Relaxed structures: ScVAs2

Biaxial strain was applied to ScVAs2 in the (0001) plane. Positive strain is tensile. Indices refer to the conventional cell of the ordered crystal (R-3m). On the cubic axes of the simpler crystal in which Sc and V aren't told apart, (0001) is of the type {111}. The atoms and the rest of the lattice relaxed, so that the only stress is the imposed one.

ScVAs2 (R-3m), -1.6% biaxial strain in the (0001) plane, spin-polarized, relaxed in PBEsol (VASP):
{"group": "R-3m", "cell": {"a": 3.661, "c": 18.018}, "sites": [["As", "6c", 0, 0, 0.2571], ["Sc", "3b", 0, 0, 0.5], ["V", "3a", 0, 0, 0]]}

ScVAs2 (R-3m), -0.8% biaxial strain in the (0001) plane, spin-polarized, relaxed in PBEsol (VASP):
{"group": "R-3m", "cell": {"a": 3.691, "c": 17.875}, "sites": [["As", "6c", 0, 0, 0.2572], ["Sc", "3b", 0, 0, 0.5], ["V", "3a", 0, 0, 0]]}

ScVAs2 (R-3m), +0.8% biaxial strain in the (0001) plane, spin-polarized, relaxed in PBEsol (VASP):
{"group": "R-3m", "cell": {"a": 3.75, "c": 17.599}, "sites": [["As", "6c", 0, 0, 0.2573], ["Sc", "3b", 0, 0, 0.5], ["V", "3a", 0, 0, 0]]}

ScVAs2 (R-3m), +1.6% biaxial strain in the (0001) plane, spin-polarized, relaxed in PBEsol (VASP):
{"group": "R-3m", "cell": {"a": 3.78, "c": 17.459}, "sites": [["As", "6c", 0, 0, 0.2573], ["Sc", "3b", 0, 0, 0.5], ["V", "3a", 0, 0, 0]]}

ScVAs2 (R-3m), +1.6% biaxial strain in the (0001) plane, other dimensions held, spin-polarized, relaxed in PBEsol (VASP):
{"group": "R-3m", "cell": {"a": 3.78, "c": 17.735}, "sites": [["As", "6c", 0, 0, 0.2573], ["Sc", "3b", 0, 0, 0.5], ["V", "3a", 0, 0, 0]]}
